Crystal record: PbZnSe2 (P-6m2)

PbZnSe2 was modelled from PbZnS2 (P-6m2; itself made from GaSe by substitution) by replacing S by Se.

Structure relaxed by rev-vdW-DF2 in the program Quantum ESPRESSO.

Computing times, on virtual CPUs of a shared server
Method | k-points | One run
rev-vdW-DF2 (Quantum ESPRESSO) | 10×10×2 | 2.8 min on 8 CPUs
One run is the wall time to compute the 8-atom cell from scratch, at fixed geometry with those k-points, plus any analysis of its bands, orbitals and charges, which differs between methods.

A machine-learned potential finds that this structure, once disturbed, distorts and gains at least 29 meV per atom.

The crystal is hexagonal (P-6m2). Its primitive cell in extended XYZ format, in Å:
8
Lattice="4.0622 0 0 -2.0311 3.518 0 0 0 17.4804" pbc="T T T"
Se 2.031 1.173 13.952
Se 2.031 1.173 3.528
Se 0 2.345 10.671
Se 0 2.345 6.81
Zn 2.031 1.173 6.327
Zn 2.031 1.173 11.153
Pb 0 0 1.971
Pb 0 0 15.509

Zn has 4 Se at 2.39 to 2.80 Å; Pb has 3 Se at 2.82 Å.

Formation energy (eV/atom): rev-vdW-DF2 gives −0.363
Volume per atom (Å³): rev-vdW-DF2 gives 31.23